Computed properties of In4Al2P3N3 (Cm)

This crystal was derived from In4Al2P3As3 (Cm; itself made from In2GaAs3 by substitution) by replacing As by N.

How was it computed?
PBEsol: plane-wave DFT, gave the structure
PET-OMat-S: machine-learned potential, relaxed for itself

Computing times, on virtual CPUs of a shared Intel Xeon (Granite Rapids) server
Method | k-points | One run
PBEsol | 8×4×8 | 4.4 min on 1 CPU
r2SCAN | 8×4×8 | 5.5 min on 1 CPU
HSE06+D4 | 4×2×4 | 9.8 min on 1 CPU
PET-OMat-S | n/a | under 1 s on 1 CPU
One run is the wall time to compute the 12-atom cell from scratch, at fixed geometry with those k-points, plus any analysis of its bands, orbitals and charges, which differs between methods.

The density of states is a broadened average over interpolated bands, and can be 20% or more from the value at the Fermi level itself. The formation energy's elemental references include orthorhombic P.

What does the calculation predict?
Property | PBEsol | PET-OMat-S
Formation energy (eV/atom) | −0.209 | −0.213
Volume per atom (Å³) | 18.01 | 18.64
Bulk modulus (GPa) | 102 | 91
Density of states within 0.4 eV of E_F (states/eV per atom) | 0.07 | n/a
Shear modulus (GPa) | 43 | 44
Highest phonon at Γ (cm⁻¹) | 519 | 498

It has no band gap in PBEsol.

What is known of its stability?
At 0 K, PBEsol finds no imaginary vibration at the zone centre.

Where are the atoms?
The crystal is monoclinic (Cm). Its primitive cell in fractional coordinates:
a, b, c = 3.634, 7.645, 8.217 Å; α, β, γ = 103.52°, 102.78°, 90°
Al 0.0252 0.003 0.0503
Al 0.0184 0.5191 0.0368
P 0.931 0.7224 0.8621
P 0.2424 0.3683 0.4848
P 0.9402 0.2138 0.8804
N 0.2407 0.8722 0.4814
N 0.5733 0.55 0.1465
N 0.5772 0.0255 0.1544
In 0.6604 0.8303 0.3208
In 0.3249 0.688 0.6497
In 0.6361 0.3197 0.2721
In 0.3303 0.1378 0.6607